Relaxed structures from a DFT study of interstitial Si in MgF2 (P42/mnm)

They can include metastable forms and reference structures, such as a clean host or a free molecule. Learned potentials proposed many of the starting structures, and made any amorphous part.

A periodic cell (F52Mg26Si, charge +1, net moment 1 μB), relaxed in HSE06:
79
Lattice="9.2388 0 -3.0447 0 4.6194 -9.1341 4.6194 9.2388 0" pbc="T T T"
Si 10.563 6.614 -10.682
Mg 6.855 6.921 -10.68
F 9.994 8.329 -10.671
F 8.267 10.136 -10.686
Mg 11.514 11.462 -10.681
F 10.189 12.918 -10.73
F 8.014 5.301 -10.634
F 3.429 7.883 -9.362
Mg 4.654 9.411 -9.264
Mg 4.708 4.486 -9.207
F 10.595 10.603 -9.156
F 12.486 12.278 -9.16
F 7.893 12.409 -9.181
Mg 9.114 4.518 -9.128
F 5.881 6.111 -9.101
F 7.83 7.802 -9.149
Mg 9.136 9.304 -9.102
F 6.03 10.711 -9.126
F 10.37 6.079 -8.81
F 5.643 3.659 -7.651
F 0.918 3.783 -7.631
F 3.856 5.285 -7.642
F 8.18 5.38 -7.608
Mg 6.994 6.894 -7.631
Mg 11.577 6.964 -7.56
Mg 3.781 7.14 -7.637
F 5.415 8.262 -7.634
F 10.161 8.399 -7.635
F 3.679 10.038 -7.637
F 8.259 10.143 -7.595
F 12.951 10.145 -7.553
Mg 11.558 11.477 -7.599
Mg 6.957 11.63 -7.635
F 5.905 6.109 -6.155
F 6.014 10.723 -6.153
F 7.87 3.15 -6.072
F 3.272 3.189 -6.1
Mg 4.721 4.491 -6.085
Mg 9.239 4.586 -6.119
F 10.591 6.039 -6.096
F 7.838 7.825 -6.143
Mg 9.23 9.241 -6.095
F 10.579 10.665 -6.091
Mg 4.665 9.397 -6.01
F 3.416 7.886 -5.915
Mg 2.322 2.32 -4.6
Mg 6.924 2.269 -4.573
F 0.894 3.685 -4.597
F 5.612 3.737 -4.557
F 10.18 3.777 -4.579
F 3.7 5.5 -4.65
F 8.244 5.516 -4.649
Mg 11.496 6.917 -4.587
Mg 6.907 6.968 -4.604
F 10.141 8.338 -4.58
F 5.613 8.434 -4.568
F 12.81 10.027 -4.582
F 8.286 10.119 -4.593
F 1.399 1.431 -3.095
F 5.93 1.445 -3.062
F 3.267 3.226 -3.118
Mg 4.626 4.655 -3.106
Mg 9.124 4.671 -3.132
F 10.585 5.978 -3.063
F 5.992 6.077 -3.096
F 12.471 7.687 -3.052
F 7.857 7.817 -3.074
Mg 9.213 9.241 -3.075
Mg 13.72 9.168 -3.068
F 7.872 3.145 -3.05
F 3.24 7.823 -3.028
Mg 4.641 9.238 -3.014
Mg 2.355 2.35 -1.627
F 5.614 3.83 -1.573
F 3.693 5.564 -1.617
Mg 6.92 6.957 -1.567
F 3.704 0.867 -1.515
F 5.51 8.311 -1.511
F 1.177 1.438 -0.381

A periodic cell (F52Mg26Si), relaxed in HSE06:
79
Lattice="9.2388 0 -3.0447 0 4.6194 -9.1341 4.6194 9.2388 0" pbc="T T T"
Si 10.348 6.621 -10.717
Mg 6.981 6.87 -10.684
F 9.964 8.504 -10.668
F 8.259 10.225 -10.679
Mg 11.534 11.488 -10.679
F 10.124 12.861 -10.719
F 7.785 5.052 -10.608
F 3.433 7.916 -9.432
Mg 4.705 9.366 -9.266
Mg 4.707 4.549 -9.207
Mg 9.098 4.547 -9.155
F 7.851 12.49 -9.165
F 5.949 6.093 -9.132
F 7.785 7.872 -9.104
Mg 9.129 9.336 -9.109
F 10.609 10.619 -9.138
F 6.073 10.675 -9.109
F 12.516 12.237 -9.126
F 10.499 5.895 -8.772
F 0.884 3.719 -7.619
F 5.608 3.655 -7.65
F 3.939 5.42 -7.636
F 8.203 5.423 -7.608
Mg 6.935 6.893 -7.624
Mg 3.486 7.241 -7.646
F 5.333 8.203 -7.615
F 10.123 8.356 -7.649
F 3.688 10.03 -7.646
F 8.304 10.203 -7.586
Mg 11.556 11.487 -7.596
Mg 6.958 11.647 -7.631
F 12.971 10.162 -7.536
F 7.805 7.868 -6.15
F 6.051 10.678 -6.155
F 3.243 3.244 -6.102
F 7.839 3.187 -6.076
Mg 4.706 4.549 -6.09
Mg 9.247 4.583 -6.124
F 10.625 6.004 -6.076
F 5.997 6.054 -6.093
Mg 9.238 9.234 -6.106
F 10.612 10.633 -6.095
Mg 4.666 9.382 -6.003
F 3.393 7.921 -5.862
F 8.303 5.565 -4.652
Mg 2.322 2.327 -4.605
Mg 6.924 2.289 -4.581
F 0.845 3.623 -4.58
F 5.568 3.704 -4.585
F 10.145 3.721 -4.562
F 3.754 5.527 -4.609
Mg 11.534 6.908 -4.593
Mg 6.925 6.975 -4.596
F 10.137 8.316 -4.592
F 5.603 8.414 -4.554
F 8.323 10.146 -4.606
F 12.847 10.08 -4.57
Mg 2.326 6.937 -4.533
F 1.424 1.401 -3.116
F 5.973 1.439 -3.086
F 3.247 3.244 -3.122
F 7.824 3.235 -3.092
Mg 4.663 4.628 -3.093
Mg 9.131 4.711 -3.116
F 6.043 6.044 -3.097
F 10.61 5.996 -3.083
F 12.483 7.681 -3.075
F 7.835 7.867 -3.076
Mg 9.249 9.245 -3.083
F 3.198 7.85 -3.042
Mg 4.635 9.235 -3
Mg 13.713 9.217 -3.015
F 3.779 0.905 -1.561
Mg 2.357 2.323 -1.623
F 5.654 3.786 -1.583
F 3.758 5.575 -1.616
Mg 6.905 6.994 -1.556
F 5.421 8.222 -1.531
F 1.371 1.186 -0.46

A periodic cell (F52Mg26Si, charge -1, net moment 1 μB), relaxed in HSE06:
79
Lattice="9.2388 0 -3.0447 0 4.6194 -9.1341 4.6194 9.2388 0" pbc="T T T"
F 8.303 5.576 -10.699
F 10.115 8.395 -10.696
Mg 11.53 11.616 -10.711
F 10.224 13.102 -10.672
Mg 6.909 6.977 -10.648
F 8.205 10.003 -10.592
Mg 4.629 4.698 -9.163
Mg 9.207 4.683 -9.195
F 10.59 6.064 -9.201
F 10.468 10.81 -9.245
F 12.422 12.546 -9.188
F 1.377 6.116 -9.119
F 6.026 6.083 -9.121
F 7.869 7.831 -9.106
F 3.228 7.95 -9.138
Mg 4.641 9.327 -9.142
Mg 9.236 9.259 -9.149
F 6.092 10.623 -9.106
F 7.931 12.477 -9.135
F 12.55 10.143 -7.986
F 3.719 5.643 -7.659
Mg 11.484 6.902 -7.688
Mg 2.272 7.008 -7.664
F 5.524 8.366 -7.669
Mg 6.935 11.62 -7.656
Mg 11.446 11.695 -7.745
F 0.894 3.762 -7.624
F 5.497 3.8 -7.613
F 8.31 5.551 -7.646
Mg 6.925 6.98 -7.596
F 10.144 8.367 -7.629
F 3.71 10.224 -7.648
F 8.389 10.223 -7.616
F 3.236 3.389 -6.205
F 3.096 7.884 -6.161
Mg 12.727 9.547 -6.163
F 10.829 10.543 -6.157
F 6.075 10.696 -6.18
F 7.828 3.153 -6.132
Mg 9.198 4.615 -6.126
Mg 4.618 4.789 -6.131
F 6.136 5.964 -6.146
F 10.567 6.023 -6.116
F 12.282 7.755 -6.113
F 7.857 7.905 -6.087
Mg 4.628 9.281 -6.124
Mg 9.226 9.281 -6.122
F 5.315 8.001 -4.94
F 8.25 5.503 -4.652
F 8.587 10.444 -4.72
Mg 2.463 2.56 -4.638
F 0.925 3.837 -4.643
F 5.488 3.816 -4.622
F 10.119 3.804 -4.561
F 3.69 5.597 -4.602
Mg 11.468 6.899 -4.557
F 10.13 8.392 -4.598
Mg 6.793 2.426 -4.499
Mg 6.938 7.064 -4.528
F 7.983 0.91 -4.335
F 6.979 9.003 -3.504
Si 5.811 10.226 -3.157
F 7.779 3.289 -3.056
Mg 9.152 4.718 -3.061
F 6.061 6.105 -3.051
F 12.425 7.851 -3.087
Mg 9.125 9.262 -3.063
F 5.877 1.538 -2.991
F 3.298 3.451 -3.049
Mg 4.669 4.779 -3.047
F 10.634 6.012 -3.044
F 8.338 7.365 -2.914
F 3.745 0.993 -1.487
Mg 2.382 2.483 -1.536
F 5.553 3.81 -1.527
F 3.72 5.613 -1.522
Mg 7.001 6.935 -1.508
F 5.605 8.203 -1.297
Mg 0.026 0.034 -0.066

A periodic cell (F52Mg26Si, charge -3, net moment 1 μB), relaxed in HSE06:
79
Lattice="9.2388 0 -3.0447 0 4.6194 -9.1341 4.6194 9.2388 0" pbc="T T T"
F 8.173 9.858 -10.872
F 10.365 12.998 -10.846
F 8.309 5.492 -10.721
Mg 6.958 6.941 -10.677
Mg 11.651 11.545 -10.641
F 10.226 8.55 -10.428
F 8.606 11.796 -9.576
F 6.084 5.912 -9.254
Mg 4.783 4.389 -9.232
Mg 9.17 4.645 -9.152
Mg 4.667 9.285 -9.173
Mg 9.086 9.457 -9.157
F 6.069 10.639 -9.16
Mg 4.656 13.727 -9.158
F 7.78 7.838 -9.114
F 3.239 7.983 -9.142
F 10.756 10.618 -9.084
F 7.62 3.352 -9.008
F 10.492 6.124 -9.032
Si 2.424 4.733 -8.449
F 8.252 5.553 -7.634
Mg 11.462 7.015 -7.631
Mg 2.269 7.087 -7.607
F 10.052 8.424 -7.616
F 5.67 8.541 -7.643
F 3.733 10.117 -7.606
F 13.001 10.178 -7.596
Mg 11.539 11.527 -7.558
F 5.556 3.688 -7.525
Mg 6.634 6.794 -7.549
F 8.224 10.19 -7.529
Mg 6.808 11.621 -7.517
F 4.949 12.428 -7.327
F 4.626 6.388 -7.198
Mg 4.5 4.711 -6.201
F 10.553 6.123 -6.161
F 7.868 3.178 -6.054
Mg 9.17 4.694 -6.134
F 7.756 7.793 -6.079
F 12.366 7.87 -6.117
Mg 4.647 9.207 -6.093
Mg 9.134 9.212 -6.106
F 10.62 10.586 -6.082
F 3.121 7.993 -5.999
F 3.209 3.17 -5.889
F 6.362 5.673 -5.851
F 6.05 10.563 -5.942
F 10.367 3.935 -4.864
Mg 6.894 2.286 -4.589
F 5.442 3.636 -4.595
F 0.847 3.718 -4.575
F 3.662 5.575 -4.564
Mg 11.495 6.858 -4.594
F 5.508 8.235 -4.588
F 10.106 8.283 -4.62
F 8.305 10.1 -4.559
F 12.927 10.08 -4.593
Mg 2.277 2.305 -4.456
F 8.487 5.53 -4.482
Mg 7 6.841 -4.505
F 12.447 7.772 -3.153
F 6.044 1.375 -3.102
F 10.056 2.435 -3.131
F 7.709 3.227 -3.127
Mg 9.391 4.351 -3.087
Mg 4.617 4.585 -3.1
F 6.028 5.962 -3.052
F 7.86 7.834 -3.058
Mg 4.602 9.19 -3.066
Mg 9.283 9.222 -3.101
F 1.389 1.353 -2.974
F 3.249 3.172 -3.004
F 10.694 5.954 -3.014
F 3.841 0.942 -1.68
F 5.416 8.114 -1.718
F 3.727 5.54 -1.586
F 5.512 3.689 -1.537
Mg 7.011 6.905 -1.504
Mg 2.302 2.244 -1.384

A periodic cell (F52Mg26Si, charge -4), relaxed in HSE06:
79
Lattice="9.2388 0 -3.0447 0 4.6194 -9.1341 4.6194 9.2388 0" pbc="T T T"
F 8.158 9.905 -10.941
F 10.339 12.948 -10.789
F 8.295 5.476 -10.744
Mg 6.98 6.944 -10.68
Mg 11.819 11.63 -10.619
F 10.211 8.614 -10.421
F 8.623 11.638 -9.452
Mg 9.348 4.628 -9.28
F 6.102 5.915 -9.278
Mg 4.689 4.442 -9.233
Mg 4.667 9.222 -9.173
Mg 9.077 9.588 -9.183
F 6.057 10.602 -9.166
F 3.236 7.924 -9.132
F 7.787 7.886 -9.146
F 10.853 10.659 -9.107
F 10.358 6.298 -8.967
F 7.673 3.435 -8.931
Si 2.374 4.696 -8.358
F 8.275 5.561 -7.637
Mg 2.15 7.055 -7.578
Mg 11.446 7.057 -7.622
F 5.696 8.527 -7.624
F 10.086 8.512 -7.604
F 3.693 10.009 -7.632
F 12.993 10.177 -7.596
Mg 11.535 11.575 -7.56
F 5.53 3.711 -7.536
Mg 6.662 6.755 -7.55
F 8.159 10.144 -7.49
Mg 6.769 11.608 -7.494
F 4.702 12.242 -7.453
F 4.686 6.358 -7.264
Mg 4.362 4.711 -6.271
Mg 9.187 4.69 -6.17
F 10.569 6.117 -6.165
F 7.876 3.193 -6.059
F 7.769 7.782 -6.059
F 12.364 7.878 -6.119
Mg 4.636 9.189 -6.101
Mg 9.126 9.222 -6.101
F 10.614 10.618 -6.08
F 3.143 7.948 -6.01
F 6.006 10.584 -5.916
F 3.308 3.042 -5.845
F 6.344 5.685 -5.825
F 10.338 3.903 -4.871
Mg 6.899 2.312 -4.595
F 5.459 3.644 -4.563
F 0.905 3.727 -4.612
F 3.629 5.572 -4.573
Mg 11.491 6.839 -4.603
F 5.512 8.243 -4.586
F 10.099 8.264 -4.643
F 12.953 10.125 -4.623
F 8.507 5.546 -4.507
Mg 7.007 6.832 -4.482
F 8.301 10.053 -4.527
Mg 2.305 2.287 -4.424
F 12.372 7.865 -3.234
F 6.103 1.336 -3.128
F 10.056 2.462 -3.09
F 7.724 3.235 -3.131
Mg 9.407 4.387 -3.098
Mg 4.612 4.594 -3.106
Mg 4.597 9.197 -3.077
Mg 9.339 9.188 -3.098
F 1.405 1.328 -2.964
F 3.242 3.185 -2.989
F 6.003 5.988 -3.041
F 10.726 5.97 -3.017
F 7.872 7.836 -3.022
F 3.95 1.008 -1.744
F 5.359 8.098 -1.726
F 5.514 3.673 -1.555
F 3.726 5.53 -1.571
Mg 7.009 6.989 -1.43
Mg 2.332 2.101 -1.306
Mg 4.659 9.115 -0.05

A periodic cell (F52Mg26Si, charge +4), relaxed in DD-RSH-CAM:
79
Lattice="9.2388 0 -3.0447 0 4.6194 -9.1341 4.6194 9.2388 0" pbc="T T T"
F 10.483 13.107 -10.793
F 10.165 8.416 -10.691
Mg 11.543 11.264 -10.698
Mg 6.939 7.215 -10.601
F 8.317 10.063 -10.608
F 7.999 5.372 -10.506
Mg 9.417 4.679 -9.209
F 1.424 6.019 -9.156
F 10.638 6.137 -9.211
F 3.211 7.814 -9.161
F 12.45 12.419 -9.198
Si 2.311 4.626 -9.127
Mg 6.529 4.582 -9.078
F 5.985 6.327 -9.126
F 7.946 7.849 -9.088
Mg 4.622 9.239 -9.127
Mg 9.318 9.207 -9.087
F 6.032 10.666 -9.094
F 10.624 10.668 -9.119
F 7.81 12.465 -9.098
F 3.273 5.319 -7.962
F 1.342 3.975 -7.903
F 8.096 5.386 -7.841
F 5.7 3.748 -7.607
Mg 6.962 7.11 -7.555
Mg 2.338 7.18 -7.553
F 10.262 8.372 -7.556
F 5.608 8.46 -7.583
F 3.687 9.992 -7.573
F 8.4 10.05 -7.564
F 12.935 10.086 -7.598
Mg 7.005 11.292 -7.524
Mg 11.547 11.386 -7.544
F 7.872 3.18 -6.152
Mg 9.166 4.646 -6.151
F 5.953 6.088 -6.172
F 3.255 3.154 -6.142
Mg 4.672 4.556 -6.101
F 10.553 6.062 -6.149
F 3.321 7.789 -6.056
F 7.929 7.797 -6.016
Mg 4.671 9.213 -6.03
Mg 9.317 9.214 -6.014
F 5.974 10.698 -6.048
F 10.61 10.679 -6.013
Mg 2.312 2.31 -4.56
Mg 6.935 2.473 -4.621
F 0.928 3.792 -4.632
F 5.547 3.773 -4.567
F 10.082 3.81 -4.602
F 3.674 5.472 -4.644
F 8.22 5.487 -4.61
Mg 11.52 6.749 -4.61
Mg 6.871 6.918 -4.579
F 12.782 10.111 -4.558
Mg 2.373 6.942 -4.541
F 5.569 8.387 -4.476
F 8.316 10.068 -4.489
F 10.387 8.473 -4.325
F 3.268 3.161 -3.071
Mg 4.571 4.646 -3.09
Mg 9.164 4.652 -3.078
F 10.536 6.011 -3.076
F 5.921 6.069 -3.065
Mg 11.953 9.278 -3.087
F 6.032 1.441 -2.967
F 1.369 1.467 -2.979
F 7.857 3.192 -3.046
F 12.497 7.532 -3.039
F 7.845 7.722 -2.954
Mg 9.067 9.181 -2.957
Mg 4.572 9.304 -3.018
F 3.29 7.771 -2.947
Mg 2.238 2.565 -1.594
Mg 6.904 6.678 -1.57
F 5.557 3.867 -1.547
F 3.635 5.4 -1.537
F 3.284 0.644 -1.219
F 5.972 8.538 -1.156

A periodic cell (F52Mg26Si, charge +3, net moment 1 μB), relaxed in DD-RSH-CAM:
79
Lattice="9.2388 0 -3.0447 0 4.6194 -9.1341 4.6194 9.2388 0" pbc="T T T"
Mg 6.9 6.989 -10.734
F 10.097 8.291 -10.684
Mg 11.551 11.588 -10.677
F 8.366 5.564 -10.638
F 8.361 10.2 -10.602
F 10.109 12.96 -10.626
Mg 4.756 4.774 -9.166
F 10.64 5.945 -9.156
F 6.147 6.072 -9.174
Mg 4.405 9.196 -9.219
Mg 9.462 9.264 -9.178
F 6.074 10.459 -9.157
F 12.489 12.504 -9.168
Mg 9.169 4.687 -9.057
F 1.382 5.929 -9.111
F 3.134 7.784 -9.129
F 10.759 10.669 -9.141
F 7.707 8.098 -8.93
F 7.705 12.622 -8.927
F 0.998 3.701 -7.615
F 5.536 3.786 -7.641
F 8.399 5.539 -7.552
F 3.775 5.566 -7.629
Mg 6.98 6.76 -7.616
Mg 2.253 6.893 -7.621
F 5.44 8.304 -7.627
F 10.174 8.285 -7.622
Mg 6.92 9.434 -7.628
F 3.738 10.15 -7.629
F 8.61 10.211 -7.625
F 12.967 10.177 -7.591
Mg 11.606 11.61 -7.613
Si 6.96 12.088 -7.631
F 3.1 3.374 -6.342
F 7.702 8.1 -6.315
F 7.834 3.29 -6.102
Mg 4.753 4.756 -6.097
F 10.658 5.98 -6.096
F 6.11 6.077 -6.087
F 3.124 7.799 -6.105
Mg 9.469 9.251 -6.059
F 6.084 10.46 -6.098
F 10.713 10.691 -6.112
Mg 9.295 4.585 -6.047
Mg 4.411 9.199 -6.037
Mg 6.929 2.372 -4.596
F 0.915 3.628 -4.631
F 5.454 3.688 -4.636
F 3.704 5.486 -4.631
F 8.367 5.61 -4.588
Mg 2.304 6.862 -4.56
Mg 11.532 6.909 -4.572
Mg 6.926 6.97 -4.562
F 5.466 8.306 -4.599
F 8.354 10.154 -4.628
F 12.919 10.182 -4.64
F 10.119 3.679 -4.539
F 10.119 8.296 -4.54
Mg 2.211 2.145 -4.44
Mg 9.082 0.112 -3.146
F 6.04 1.407 -3.07
F 3.145 3.148 -3.06
F 7.799 3.278 -3.053
Mg 4.549 4.556 -3.094
Mg 9.235 4.662 -3.061
F 5.987 5.957 -3.137
F 1.381 1.287 -2.971
F 10.673 6.017 -3.03
F 3.176 7.815 -3.049
F 7.767 7.846 -3.031
F 12.457 7.862 -3.038
Mg 4.573 9.174 -3.044
Mg 9.229 9.245 -3.04
Mg 6.818 6.798 -1.658
F 3.687 5.52 -1.581
F 3.728 0.905 -1.498
Mg 2.26 2.258 -1.495
F 5.451 3.693 -1.53
F 5.48 8.252 -1.458

A periodic cell (F52Mg26Si, charge +2), relaxed in DD-RSH-CAM:
79
Lattice="9.2388 0 -3.0447 0 4.6194 -9.1341 4.6194 9.2388 0" pbc="T T T"
Mg 6.902 6.991 -10.718
F 10.114 8.295 -10.693
Mg 11.567 11.569 -10.665
F 8.334 5.589 -10.638
F 8.393 10.203 -10.617
F 10.127 12.966 -10.627
F 6.021 10.253 -9.387
Mg 4.747 4.784 -9.165
F 6.146 6.08 -9.158
Mg 4.426 9.161 -9.249
Mg 9.443 9.214 -9.165
F 12.495 12.489 -9.162
Mg 9.171 4.701 -9.072
F 1.369 5.997 -9.144
F 10.627 5.998 -9.135
F 3.128 7.795 -9.14
F 10.759 10.638 -9.148
F 7.738 8.067 -8.991
F 7.718 12.845 -8.933
F 5.543 3.783 -7.646
F 1.035 3.985 -7.626
F 8.378 5.548 -7.562
F 3.833 5.673 -7.635
Mg 6.99 6.848 -7.617
Mg 2.262 6.903 -7.623
F 10.211 8.243 -7.61
F 5.506 8.338 -7.627
Mg 6.825 9.704 -7.637
F 3.754 10.124 -7.628
F 8.655 10.073 -7.617
F 12.925 10.129 -7.56
Mg 11.582 11.582 -7.612
Si 6.944 12.194 -7.646
F 3.104 3.594 -6.359
F 7.732 8.063 -6.247
F 7.83 3.266 -6.103
Mg 9.276 4.587 -6.067
Mg 4.746 4.766 -6.113
F 10.653 5.969 -6.093
F 6.122 6.078 -6.099
F 3.132 7.797 -6.102
Mg 9.441 9.203 -6.057
F 10.704 10.662 -6.096
Mg 4.43 9.167 -6.003
F 6.027 10.268 -5.885
F 5.461 3.683 -4.653
Mg 6.921 2.35 -4.593
F 0.894 3.628 -4.635
F 10.118 3.692 -4.555
F 3.733 5.514 -4.616
F 8.371 5.598 -4.588
Mg 11.535 6.889 -4.561
Mg 6.932 6.966 -4.567
F 8.375 10.153 -4.603
F 12.92 10.162 -4.613
Mg 2.188 2.115 -4.465
Mg 2.32 6.853 -4.549
F 5.405 8.204 -4.525
F 10.124 8.274 -4.526
Mg 9.112 0.107 -3.112
F 6.062 1.383 -3.074
F 3.113 3.154 -3.1
F 7.797 3.275 -3.058
Mg 4.55 4.538 -3.113
Mg 9.235 4.656 -3.059
F 6.013 5.918 -3.142
F 1.37 1.281 -2.962
F 10.684 6.005 -3.024
F 3.17 7.801 -3.016
F 7.767 7.835 -3.021
F 12.472 7.846 -3.024
Mg 4.572 9.155 -3.016
Mg 9.234 9.239 -3.038
F 5.377 3.581 -1.602
F 3.654 5.475 -1.602
Mg 6.814 6.767 -1.642
F 3.754 0.944 -1.526
Mg 2.267 2.274 -1.518
F 5.481 8.238 -1.443

A periodic cell (F52Mg26Si), relaxed in DD-RSH-CAM:
79
Lattice="9.2388 0 -3.0447 0 4.6194 -9.1341 4.6194 9.2388 0" pbc="T T T"
Si 10.339 6.64 -10.7
Mg 6.957 6.864 -10.687
F 9.892 8.473 -10.665
F 8.259 10.23 -10.677
Mg 11.539 11.499 -10.678
F 10.126 12.871 -10.714
F 7.809 5.071 -10.624
F 3.451 7.901 -9.424
Mg 4.702 9.365 -9.272
Mg 4.71 4.54 -9.205
Mg 9.1 4.553 -9.156
F 7.842 12.484 -9.155
F 5.975 6.072 -9.133
F 7.768 7.864 -9.101
Mg 9.118 9.341 -9.105
F 10.615 10.612 -9.149
F 6.068 10.678 -9.122
F 12.484 12.262 -9.121
F 10.497 5.92 -8.742
F 5.593 3.636 -7.645
F 3.997 5.435 -7.634
F 8.218 5.424 -7.606
Mg 6.941 6.878 -7.622
Mg 3.526 7.239 -7.642
F 5.32 8.193 -7.615
F 10.115 8.374 -7.645
F 3.713 10.041 -7.64
F 8.299 10.195 -7.589
Mg 11.556 11.485 -7.599
Mg 6.943 11.635 -7.632
F 5.485 12.942 -7.621
F 12.976 10.158 -7.545
F 3.234 3.238 -6.114
F 7.831 3.181 -6.077
Mg 4.71 4.541 -6.088
Mg 9.245 4.585 -6.125
F 6.019 6.045 -6.088
F 10.634 6.014 -6.066
F 7.8 7.859 -6.149
Mg 9.234 9.237 -6.105
F 10.62 10.632 -6.1
F 6.054 10.678 -6.146
Mg 4.675 9.376 -5.996
F 3.423 7.904 -5.86
Mg 2.322 2.332 -4.608
Mg 6.921 2.284 -4.585
F 0.846 3.636 -4.58
F 5.559 3.7 -4.587
F 10.138 3.741 -4.568
F 3.764 5.514 -4.607
F 8.306 5.559 -4.644
Mg 11.532 6.909 -4.588
Mg 6.925 6.975 -4.594
F 10.126 8.321 -4.592
F 8.33 10.144 -4.606
F 12.852 10.076 -4.577
Mg 2.333 6.937 -4.521
F 5.601 8.418 -4.547
F 1.433 1.415 -3.126
F 5.979 1.433 -3.093
F 3.243 3.236 -3.122
F 7.809 3.226 -3.094
Mg 4.664 4.629 -3.097
Mg 9.122 4.713 -3.117
F 10.615 5.996 -3.07
F 6.045 6.052 -3.097
F 12.465 7.691 -3.081
F 7.833 7.859 -3.077
Mg 9.247 9.242 -3.083
F 3.198 7.841 -3.039
Mg 4.638 9.243 -3.002
Mg 13.722 9.218 -3.026
F 3.785 0.891 -1.56
Mg 2.361 2.322 -1.63
F 5.634 3.79 -1.589
F 3.758 5.565 -1.613
Mg 6.906 6.997 -1.559
F 5.436 8.242 -1.541
F 1.347 1.228 -0.488

A periodic cell (F52Mg26Si, charge -1, net moment 1 μB), relaxed in DD-RSH-CAM:
79
Lattice="9.2388 0 -3.0447 0 4.6194 -9.1341 4.6194 9.2388 0" pbc="T T T"
F 8.305 5.576 -10.689
F 10.117 8.396 -10.688
Mg 11.523 11.615 -10.712
F 10.203 13.088 -10.668
Mg 6.903 6.977 -10.648
F 8.24 10.019 -10.602
Mg 4.63 4.693 -9.159
Mg 9.204 4.686 -9.192
F 10.595 6.068 -9.192
Mg 9.229 9.261 -9.152
F 10.492 10.797 -9.242
F 12.412 12.543 -9.193
F 1.388 6.127 -9.095
F 6.029 6.083 -9.127
F 7.848 7.838 -9.114
F 3.226 7.945 -9.136
Mg 4.645 9.329 -9.149
F 6.108 10.613 -9.103
F 7.938 12.464 -9.123
F 12.551 10.146 -7.976
Mg 11.448 11.693 -7.753
F 3.727 5.629 -7.653
Mg 11.479 6.902 -7.685
Mg 2.279 7.007 -7.651
F 5.514 8.371 -7.685
F 3.707 10.216 -7.662
Mg 6.936 11.624 -7.662
F 0.89 3.777 -7.614
F 5.499 3.795 -7.62
F 8.315 5.55 -7.648
Mg 6.918 6.979 -7.603
F 10.13 8.368 -7.638
F 8.397 10.21 -7.615
F 3.242 3.377 -6.196
F 6.132 5.96 -6.164
F 3.094 7.867 -6.151
Mg 12.707 9.562 -6.156
F 10.848 10.534 -6.152
F 6.066 10.715 -6.211
F 7.81 3.163 -6.134
Mg 9.198 4.625 -6.125
Mg 4.626 4.778 -6.134
F 10.576 6.022 -6.115
F 12.225 7.789 -6.117
F 7.866 7.881 -6.099
Mg 4.616 9.288 -6.143
Mg 9.221 9.269 -6.124
F 5.381 8.024 -5.021
F 8.571 10.407 -4.724
Mg 2.46 2.567 -4.644
F 5.489 3.818 -4.617
F 10.123 3.818 -4.559
F 0.921 3.858 -4.645
F 8.269 5.502 -4.64
F 3.701 5.602 -4.608
Mg 11.466 6.902 -4.559
F 10.112 8.389 -4.595
Mg 6.797 2.432 -4.488
Mg 6.942 7.054 -4.539
F 7.977 0.917 -4.335
F 6.958 8.999 -3.487
Si 5.82 10.196 -3.158
F 3.306 3.456 -3.057
Mg 9.166 4.706 -3.058
Mg 4.667 4.786 -3.051
F 10.626 6.03 -3.05
F 6.06 6.114 -3.054
F 12.404 7.848 -3.086
Mg 9.128 9.255 -3.058
F 5.889 1.54 -2.994
F 7.771 3.291 -3.048
F 8.298 7.387 -2.911
F 3.763 0.982 -1.484
Mg 2.393 2.491 -1.526
F 5.54 3.818 -1.534
F 3.721 5.612 -1.526
Mg 7.007 6.923 -1.498
F 5.635 8.186 -1.213
Mg 0.023 0.042 -0.054

A periodic cell (F52Mg26Si, charge -3, net moment 1 μB), relaxed in DD-RSH-CAM:
79
Lattice="9.2388 0 -3.0447 0 4.6194 -9.1341 4.6194 9.2388 0" pbc="T T T"
F 8.182 9.863 -10.856
F 10.353 12.995 -10.851
F 8.304 5.47 -10.716
Mg 6.951 6.927 -10.678
Mg 11.61 11.522 -10.642
F 10.206 8.591 -10.406
F 8.579 11.832 -9.636
F 6.091 5.902 -9.269
Mg 4.774 4.38 -9.245
Mg 4.674 9.288 -9.165
F 6.07 10.641 -9.152
Mg 4.63 13.67 -9.152
Mg 9.152 4.644 -9.138
F 7.756 7.834 -9.131
F 3.262 8.001 -9.144
Mg 9.073 9.444 -9.144
F 10.714 10.647 -9.075
F 7.622 3.306 -9.025
F 10.452 6.144 -8.992
Si 2.418 4.755 -8.446
F 8.231 5.52 -7.628
Mg 11.463 7.013 -7.636
Mg 2.196 7.137 -7.63
F 10.056 8.437 -7.601
F 5.623 8.515 -7.629
F 3.731 10.13 -7.593
F 12.98 10.149 -7.593
Mg 11.534 11.525 -7.561
F 5.564 3.687 -7.541
Mg 6.613 6.768 -7.543
F 8.231 10.19 -7.536
Mg 6.795 11.624 -7.491
F 4.977 12.447 -7.279
F 4.726 6.306 -7.189
Mg 4.547 4.686 -6.174
F 10.562 6.132 -6.16
F 7.85 3.168 -6.058
Mg 9.169 4.697 -6.139
F 7.76 7.796 -6.071
F 12.37 7.856 -6.124
Mg 4.634 9.21 -6.086
Mg 9.137 9.216 -6.107
F 10.629 10.602 -6.076
F 3.133 7.949 -6.027
F 3.211 3.154 -5.873
F 6.044 10.562 -5.938
F 6.397 5.687 -5.817
F 10.339 3.943 -4.89
Mg 6.906 2.282 -4.583
F 5.462 3.643 -4.571
F 0.833 3.724 -4.57
F 3.684 5.56 -4.566
Mg 11.502 6.859 -4.604
F 5.502 8.256 -4.588
F 10.114 8.293 -4.62
F 8.318 10.093 -4.567
F 12.945 10.061 -4.584
Mg 2.275 2.303 -4.46
F 8.488 5.519 -4.486
Mg 7.015 6.85 -4.504
F 6.053 1.375 -3.113
F 10.135 2.568 -3.115
F 7.737 3.186 -3.115
Mg 9.372 4.382 -3.086
Mg 4.624 4.593 -3.095
F 6.045 5.966 -3.059
F 12.443 7.736 -3.137
F 7.864 7.822 -3.072
Mg 4.607 9.19 -3.065
Mg 9.286 9.224 -3.11
F 1.387 1.376 -2.984
F 3.243 3.186 -3.022
F 10.7 5.956 -3.031
F 3.839 0.953 -1.732
F 5.406 8.101 -1.742
F 3.736 5.536 -1.584
F 5.519 3.706 -1.543
Mg 6.999 6.893 -1.521
Mg 2.321 2.294 -1.407
